Relaxed structures: TiCo

In TiCo, every Co atom was replaced by Zn, Ru or Pt. Each began in the structure of TiCo, and the atoms and the lattice relaxed within its symmetry.

TiCo (Pm-3m), spin-polarized, relaxed in BLYP (SIESTA):
{"group": "Pm-3m", "cell": {"a": 3.015}, "sites": [["Co", "1b", 0.5, 0.5, 0.5], ["Ti", "1a", 0, 0, 0]]}

TiZn (Pm-3m), relaxed in WC (Quantum ESPRESSO):
{"group": "Pm-3m", "cell": {"a": 3.098}, "sites": [["Ti", "1a", 0, 0, 0], ["Zn", "1b", 0.5, 0.5, 0.5]]}

TiZn (Pm-3m), relaxed in BLYP (SIESTA):
{"group": "Pm-3m", "cell": {"a": 3.166}, "sites": [["Ti", "1a", 0, 0, 0], ["Zn", "1b", 0.5, 0.5, 0.5]]}

TiRu (Pm-3m), relaxed in BLYP (SIESTA):
{"group": "Pm-3m", "cell": {"a": 3.125}, "sites": [["Ru", "1b", 0.5, 0.5, 0.5], ["Ti", "1a", 0, 0, 0]]}

TiPt (Pm-3m), unstable to distortion according to a learned potential, relaxed in BLYP (SIESTA):
{"group": "Pm-3m", "cell": {"a": 3.224}, "sites": [["Pt", "1b", 0.5, 0.5, 0.5], ["Ti", "1a", 0, 0, 0]]}

TiRu (Pm-3m), held on the lattice of TiCo, relaxed in WC (Quantum ESPRESSO):
{"group": "Pm-3m", "cell": {"a": 2.941}, "sites": [["Ru", "1b", 0.5, 0.5, 0.5], ["Ti", "1a", 0, 0, 0]]}

TiRu (Pm-3m), held on the lattice of TiCo, relaxed in BLYP (SIESTA):
{"group": "Pm-3m", "cell": {"a": 3.015}, "sites": [["Ru", "1b", 0.5, 0.5, 0.5], ["Ti", "1a", 0, 0, 0]]}
